Relaxed structures: TiSiC2

In TiSiC2, one Ti atom in 12 (site 3 of 4) was replaced by Nb or Ta. All runs used one cell of 48 atoms, in which the atoms and the lattice relaxed.

Nb substituting for Ti (site 3 of 4) in TiSiC2 (P3m1), 1 in 12, spin-polarized, relaxed in PBEsol (VASP):
{"group": "P31m", "cell": {"a": 5.55, "c": 20.929}, "sites": [["C", "1a", 0, 0, 0.0039], ["C", "1a", 0, 0, 0.2542], ["C", "1a", 0, 0, 0.5016], ["C", "1a", 0, 0, 0.7529], ["C", "2b", "1/3", "2/3", 0.0034], ["C", "2b", "1/3", "2/3", 0.2529], ["C", "2b", "1/3", "2/3", 0.5018], ["C", "2b", "1/3", "2/3", 0.753], ["C", "3c", 0, 0.3333, 0.6351], ["C", "3c", 0, 0.3351, 0.1186], ["C", "3c", 0, 0.6664, 0.3693], ["C", "3c", 0, 0.6669, 0.8699], ["Nb", "1a", 0, 0, 0.1536], ["Si", "1a", 0, 0, 0.6604], ["Si", "2b", "1/3", "2/3", 0.6604], ["Si", "3c", 0, 0.3342, 0.0278], ["Si", "3c", 0, 0.6637, 0.2802], ["Si", "3c", 0, 0.6667, 0.7805], ["Ti", "1a", 0, 0, 0.4038], ["Ti", "1a", 0, 0, 0.9023], ["Ti", "2b", "1/3", "2/3", 0.1528], ["Ti", "2b", "1/3", "2/3", 0.4041], ["Ti", "2b", "1/3", "2/3", 0.9021], ["Ti", "3c", 0, 0.3332, 0.5353]]}

Ta substituting for Ti (site 3 of 4) in TiSiC2 (P3m1), 1 in 12, spin-polarized, relaxed in PBEsol (VASP):
{"group": "P31m", "cell": {"a": 5.552, "c": 20.926}, "sites": [["C", "1a", 0, 0, 0.0039], ["C", "1a", 0, 0, 0.2538], ["C", "1a", 0, 0, 0.5018], ["C", "1a", 0, 0, 0.7529], ["C", "2b", "1/3", "2/3", 0.0034], ["C", "2b", "1/3", "2/3", 0.2529], ["C", "2b", "1/3", "2/3", 0.5017], ["C", "2b", "1/3", "2/3", 0.753], ["C", "3c", 0, 0.3334, 0.6351], ["C", "3c", 0, 0.3358, 0.1186], ["C", "3c", 0, 0.6668, 0.3693], ["C", "3c", 0, 0.667, 0.8699], ["Si", "1a", 0, 0, 0.6603], ["Si", "2b", "1/3", "2/3", 0.6604], ["Si", "3c", 0, 0.3344, 0.0278], ["Si", "3c", 0, 0.6635, 0.2803], ["Si", "3c", 0, 0.6668, 0.7805], ["Ta", "1a", 0, 0, 0.1536], ["Ti", "1a", 0, 0, 0.4041], ["Ti", "1a", 0, 0, 0.9024], ["Ti", "2b", "1/3", "2/3", 0.1528], ["Ti", "2b", "1/3", "2/3", 0.4041], ["Ti", "2b", "1/3", "2/3", 0.902], ["Ti", "3c", 0, 0.3334, 0.5353]]}
